Computed properties of Y2PbSi (Amm2)

Y2PbSi was built from YSi (Cmcm) by making a 1 + 1 superlattice of Si and Ge (001) planes, then replacing Ge by Pb.

The geometry is from r2SCAN (VASP, 500 eV cutoff) under symmetry constraints. Single-point runs followed with the hybrid HSE06 (VASP). Values from PBEsol (GPAW) and the machine-learned potential MACE-MPA-0 follow a separate relaxation.

Computing times, on virtual CPUs of a shared Intel Xeon server
Method | k-points | One run
r2SCAN (VASP) | 9×8×8 | not given
r2SCAN (GPAW) | 9×8×8 | 2.3 min on 8 CPUs
PBEsol (GPAW) | 9×8×8 | 3 min on 2 CPUs
r2SCAN+SOC (VASP) | 9×8×8 | not given
MS1 (VASP) | 9×8×8 | not given
HSE06 (VASP) | 8×8×8 | not given
HSE12 (VASP) | 8×8×8 | not given
MACE-MPA-0 | n/a | under 1 s on 1 CPU
One run is the wall time to compute the 4-atom cell from scratch, at fixed geometry with those k-points, plus any analysis of its bands, orbitals and charges, which differs between methods. HSE06 (VASP) takes its exact exchange from every second k-point along each axis. HSE12 (VASP) takes its exact exchange from every second k-point along each axis.

HSE06 tends to make a metal's bands too wide and its moments too large, so a GGA is often nearer to measurement. The density of states is a broadened average over interpolated bands, and can be 20% or more from the value at the Fermi level itself.

The crystal is orthorhombic (Amm2). Its primitive cell in JSON:
{"lattice_angstrom": [[0.0, 0.0, -4.125], [1.6556, -4.0939, 0.0], [-5.9986, -0.0442, 0.0]], "species": ["Pb", "Si", "Y", "Y"], "fractional": [[0.75, 0.4146, 0.8292], [0.25, 0.5948, 0.1895], [0.75, 0.1341, 0.2681], [0.25, 0.8566, 0.7131]]}

Property | Method and value
Formation energy (eV/atom) | r2SCAN gives −0.706, PBEsol gives −0.679, MACE-MPA-0 gives −0.582
Volume per atom (Å³) | r2SCAN gives 25.40, PBEsol gives 24.49, MACE-MPA-0 gives 25.77
Bulk modulus (GPa) | r2SCAN gives 74, PBEsol gives 78, MACE-MPA-0 gives 66
Density of states at E_F (states/eV per atom) | r2SCAN gives 0.48, HSE06 gives 0.39, PBEsol gives 0.52
Shear modulus (GPa) | r2SCAN gives 45, PBEsol gives 46, MACE-MPA-0 gives 41
Debye temperature from elasticity (K) | r2SCAN gives 289, PBEsol gives 291, MACE-MPA-0 gives 277
Highest phonon at Γ (cm⁻¹) | PBEsol gives 265, MACE-MPA-0 gives 229

It has no band gap in r2SCAN, and the states at the Fermi level are mainly Y d. It has none in HSE06 or HSE12 either.

At 0 K, PBEsol finds no imaginary vibration at the zone centre.